Relaxed structures: Pd5Cu2

Films of Pd5Cu2 with (100) faces were cut to different thicknesses. Each has the bulk's composition, and bare surfaces. Indices refer to the conventional cell of the ordered crystal (C2/m). On the cubic axes of the simpler crystal in which Cu and Pd aren't told apart, (100) is of the type {211}. The in-plane lattice was held at the bulk's, and all atoms relaxed.

Pd5Cu2 (C2/m), relaxed in LDA (SIESTA):
{"group": "C2/m", "cell": {"a": 11.377, "b": 2.683, "c": 6.513, "beta": 111.09}, "sites": [["Cu", "4i", 0.2138, 0.5, 0.1355], ["Pd", "2a", 0, 0, 0], ["Pd", "4i", 0.0798, 0.5, 0.7198], ["Pd", "4i", 0.1436, 0, 0.4192]]}

The (100) surface of Pd5Cu2 (C2/m), 5.5 Å film, relaxed in PBE (VASP):
7
Lattice="2.7614 0 0 0 6.7028 0 0 0 17.6745" pbc="T T F"
Cu 0 4.466 6.637
Pd 1.381 2.335 7.264
Pd 0 0.08 7.926
Pd 1.381 4.547 8.837
Pd 0 2.311 9.749
Pd 1.381 0.056 10.411
Cu 0 4.628 11.038

The (100) surface of Pd5Cu2 (C2/m), 5.5 Å film, relaxed in LDA (SIESTA):
7
Lattice="2.6829 0 0 0 6.5122 0 0 0 17.6745" pbc="T T F"
Cu 0 4.357 6.7
Pd 1.341 2.272 7.306
Pd 0 0.081 7.961
Pd 1.341 4.418 8.837
Pd 0 2.243 9.714
Pd 1.341 0.051 10.369
Cu 0 4.479 10.974

The (100) surface of Pd5Cu2 (C2/m), 10.9 Å film, relaxed in PBE (VASP):
14
Lattice="2.7614 0 0 0 6.7028 0 0 0 23.1428" pbc="T T F"
Cu 0 4.474 6.671
Pd 1.381 2.335 7.24
Pd 0 0.07 7.924
Pd 1.381 4.557 8.882
Pd 0 2.335 9.698
Pd 1.381 0.062 10.4
Cu 0 4.553 11.197
Cu 1.381 2.385 11.945
Pd 0 0.173 12.743
Pd 1.381 4.603 13.445
Pd 0 2.381 14.261
Pd 1.381 0.165 15.219
Pd 0 4.603 15.903
Cu 1.381 2.464 16.472

The (100) surface of Pd5Cu2 (C2/m), 10.9 Å film, relaxed in LDA (SIESTA):
14
Lattice="2.6829 0 0 0 6.5122 0 0 0 23.1428" pbc="T T F"
Cu 0 4.343 6.815
Pd 1.341 2.252 7.366
Pd 0 0.052 8.036
Pd 1.341 4.406 8.963
Pd 0 2.247 9.752
Pd 1.341 0.042 10.435
Cu 0 4.408 11.212
Cu 1.341 2.333 11.93
Pd 0 0.187 12.708
Pd 1.341 4.493 13.391
Pd 0 2.335 14.18
Pd 1.341 0.177 15.107
Pd 0 4.489 15.777
Cu 1.341 2.397 16.327

The (100) surface of Pd5Cu2 (C2/m), 16.4 Å film, relaxed in PBE (VASP):
21
Lattice="2.7614 0 0 0 6.7028 0 0 0 28.6111" pbc="T T F"
Cu 0 4.463 6.672
Pd 1.381 2.329 7.252
Pd 0 0.063 7.913
Pd 1.381 4.551 8.883
Pd 0 2.331 9.713
Pd 1.381 0.058 10.384
Cu 0 4.552 11.2
Cu 1.381 2.396 11.971
Pd 0 0.185 12.718
Pd 1.381 4.607 13.452
Pd 0 2.391 14.306
Pd 1.381 0.175 15.159
Pd 0 4.597 15.893
Cu 1.381 2.386 16.641
Cu 0 0.23 17.412
Pd 1.381 4.724 18.227
Pd 0 2.451 18.898
Pd 1.381 0.232 19.728
Pd 0 4.719 20.698
Pd 1.381 2.454 21.359
Cu 0 0.319 21.939

The (100) surface of Pd5Cu2 (C2/m), 16.4 Å film, relaxed in LDA (SIESTA):
21
Lattice="2.6829 0 0 0 6.5122 0 0 0 28.6111" pbc="T T F"
Cu 0 4.336 6.895
Pd 1.341 2.249 7.456
Pd 0 0.048 8.104
Pd 1.341 4.402 9.041
Pd 0 2.246 9.845
Pd 1.341 0.039 10.498
Cu 0 4.405 11.293
Cu 1.341 2.332 12.035
Pd 0 0.184 12.765
Pd 1.341 4.48 13.477
Pd 0 2.323 14.306
Pd 1.341 0.166 15.135
Pd 0 4.463 15.846
Cu 1.341 2.314 16.576
Cu 0 0.241 17.318
Pd 1.341 4.607 18.113
Pd 0 2.4 18.766
Pd 1.341 0.245 19.57
Pd 0 4.598 20.507
Pd 1.341 2.397 21.155
Cu 0 0.31 21.716
